Computed properties of LiInSe2 (I4/mcm)

LiInSe2 was derived from TlGaSe2 (I4/mcm) by replacing Ga by In, then replacing Tl by Li.

We optimised the atoms and lattice with plane-wave r2SCAN in VASP, keeping the symmetry. We then ran the hybrid HSE06@PBE (GPAW) on the result. For comparison we relaxed it with LDA (VASP) and the machine-learned potential PET-OMAD-S.

Computing times, on virtual CPUs of a shared server
Method | k-points | One run
r2SCAN (VASP) | 7×7×7 | not given
r2SCAN (GPAW) | 7×7×7 | 4.2 min on 6 CPUs
LDA (VASP) | 7×7×7 | not given
SCAN (VASP) | 7×7×7 | not given
HSE06@PBE (GPAW) | 4×4×4 | 3.7 min on 2 CPUs
PET-OMAD-S | n/a | under 1 s on 1 CPU
One run is the wall time to compute the 8-atom cell from scratch, at fixed geometry with those k-points, plus any analysis of its bands, orbitals and charges, which differs between methods.

A machine-learned potential finds that this structure, once disturbed, distorts and gains at least 64 meV per atom. In r2SCAN, the valence edge lies off the points of symmetry and was only roughly located, which at times puts the hole mass 10% or more off.

data_LiInSe2
_symmetry_space_group_name_H-M 'I4/mcm'
_symmetry_Int_Tables_number 140
_cell_length_a 7.532
_cell_length_b 7.532
_cell_length_c 6.758
_cell_angle_alpha 90
_cell_angle_beta 90
_cell_angle_gamma 90
loop_
_atom_site_label
_atom_site_fract_x
_atom_site_fract_y
_atom_site_fract_z
In1 0 0.5 0.25
Se1 0.3129 0.1871 0
Li1 0 0 0.25

Property | r2SCAN | HSE06@PBE | LDA | PET-OMAD-S
Band gap (eV) | 1.80 | 1.99 | 1.12 | n/a
Formation energy (eV/atom) | −0.874 | n/a | −0.713 | −0.707
Volume per atom (Å³) | 23.96 | n/a | 22.05 | 22.72
Harmonic-mean electron mass (m_e) | 0.228 | n/a | 0.200 | n/a
Harmonic-mean hole mass (m_e) | 0.61 | n/a | 0.53 | n/a

In r2SCAN the gap is indirect; the valence edge is mainly Se p; the conduction edge is mainly Se p, Se s and In s.

A sample of this composition has been made, with a cell that fits Pna21 (Atuchin et al., 2022).

At 0 K, PET-OMAD-S finds it unstable, with imaginary vibration at the zone centre (down to 134i cm⁻¹).